Relaxed structures: LiBr

In strained LiBr, one Br atom in 16 was replaced by S, Se or Te. All runs used one cell of 32 atoms, in which the atoms and the lattice normal to the strained plane relaxed.

S substituting for Br in LiBr (I4/mmm), under +2% of biaxial strain in the (001) plane, 1 in 16, spin-polarized, relaxed in PBE (GPAW):
{"group": "I4/mmm", "cell": {"a": 11.237, "c": 10.869}, "sites": [["Br", "2a", 0, 0, 0], ["Br", "4c", 0, 0.5, 0], ["Br", "8h", 0.2481, 0.2481, 0], ["Br", "16n", 0, 0.2468, 0.2521], ["Li", "4d", 0, 0.5, 0.25], ["Li", "4e", 0, 0, 0.235], ["Li", "8f", 0.25, 0.25, 0.25], ["Li", "8i", 0, 0.2556, 0], ["Li", "8j", 0, 0.2277, 0.5], ["S", "2b", 0, 0, 0.5]]}

Se substituting for Br in LiBr (I4/mmm), under +2% of biaxial strain in the (001) plane, 1 in 16, spin-polarized, relaxed in PBE (GPAW):
{"group": "I4/mmm", "cell": {"a": 11.237, "c": 10.935}, "sites": [["Br", "2a", 0, 0, 0], ["Br", "4c", 0, 0.5, 0], ["Br", "8h", 0.2465, 0.2465, 0], ["Br", "16n", 0, 0.2479, 0.2515], ["Li", "4d", 0, 0.5, 0.25], ["Li", "4e", 0, 0, 0.2326], ["Li", "8f", 0.25, 0.25, 0.25], ["Li", "8i", 0, 0.2543, 0], ["Li", "8j", 0, 0.2382, 0.5], ["Se", "2b", 0, 0, 0.5]]}

Te substituting for Br in LiBr (I4/mmm), under +2% of biaxial strain in the (001) plane, 1 in 16, spin-polarized, relaxed in PBE (GPAW):
{"group": "I4/mmm", "cell": {"a": 11.237, "c": 10.972}, "sites": [["Br", "2a", 0, 0, 0], ["Br", "4c", 0, 0.5, 0], ["Br", "8h", 0.25, 0.25, 0], ["Br", "16n", 0, 0.2531, 0.2472], ["Li", "4d", 0, 0.5, 0.25], ["Li", "4e", 0, 0, 0.2451], ["Li", "8f", 0.25, 0.25, 0.25], ["Li", "8i", 0, 0.2494, 0], ["Li", "8j", 0, 0.2627, 0.5], ["Te", "2b", 0, 0, 0.5]]}
